Crystal record: Sn2Cd2SeTe3 (Pm)

Sn2Cd2SeTe3 was modelled from Pb2Cd2SeTe3 (Pm; itself made from PbTe by substitution) by replacing Pb by Sn.

Method
The geometry is from r2SCAN (our DFT code, 500 eV cutoff) under symmetry constraints. Single-point runs followed with the hybrid HSE06 (VASP). Values from PBEsol (our DFT code) and the machine-learned potential SevenNet-0 follow a separate relaxation.

Computing times, on virtual CPUs of a shared Intel Xeon server
Method | k-points | One run
r2SCAN (our DFT code) | 4×6×4 | 3.8 min on 1 CPU
PBEsol (our DFT code) | 4×6×4 | 2.4 min on 1 CPU
MS0 (VASP) | 4×6×4 | not given
r2SCAN+rVV10 (our DFT code) | 4×6×4 | 3 min on 1 CPU
HSE06 (VASP) | 2×4×2 | not given
DD-r2SCANH (our DFT code) | 2×4×2 | 2 min on 2 CPUs
SevenNet-0 | n/a | under 1 s on 1 CPU
One run is the wall time to compute the 8-atom cell from scratch, at fixed geometry with those k-points, plus any analysis of its bands, orbitals and charges, which differs between methods. One run of DD-r2SCANH (our DFT code) leaves out the run for its permittivity.

Spin-orbit coupling is left out of the properties listed below, though the crystal holds Te.

Properties
Property | Method and value
Band gap (eV) | r2SCAN gives 0.75, HSE06 gives 0.98, PBEsol gives 0.35
Formation energy (eV/atom) | r2SCAN gives −0.387, PBEsol gives −0.290, SevenNet-0 gives −0.360
Volume per atom (Å³) | r2SCAN gives 33.98, PBEsol gives 32.42, SevenNet-0 gives 34.11
Bulk modulus (GPa) | PBEsol gives 35, SevenNet-0 gives 25
Harmonic-mean hole mass (m_e) | r2SCAN gives 0.54, PBEsol gives 0.50
Shear modulus (GPa) | PBEsol gives 12, SevenNet-0 gives 6
Debye temperature from elasticity (K) | PBEsol gives 152, SevenNet-0 gives 103

In r2SCAN the gap is indirect; the valence edge is mainly Te p and Sn s; the conduction edge is mainly Sn p and Cd s.

Stability
At 0 K, r2SCAN finds no imaginary vibration at the zone centre.

Structure
The crystal is monoclinic (Pm). Its primitive cell in extended XYZ format, in Å:
8
Lattice="7.541 0 1.2264 0 4.4192 0 1.2118 0 8.3554" pbc="T T T"
Se 8.202 2.21 7.006
Cd 7.208 0 5.878
Cd 3.232 2.21 5.146
Te 7.597 0 3.021
Te 4.419 0 6.462
Te 3.801 2.21 2.314
Sn 5.36 0 1.021
Sn 1.521 2.21 0.351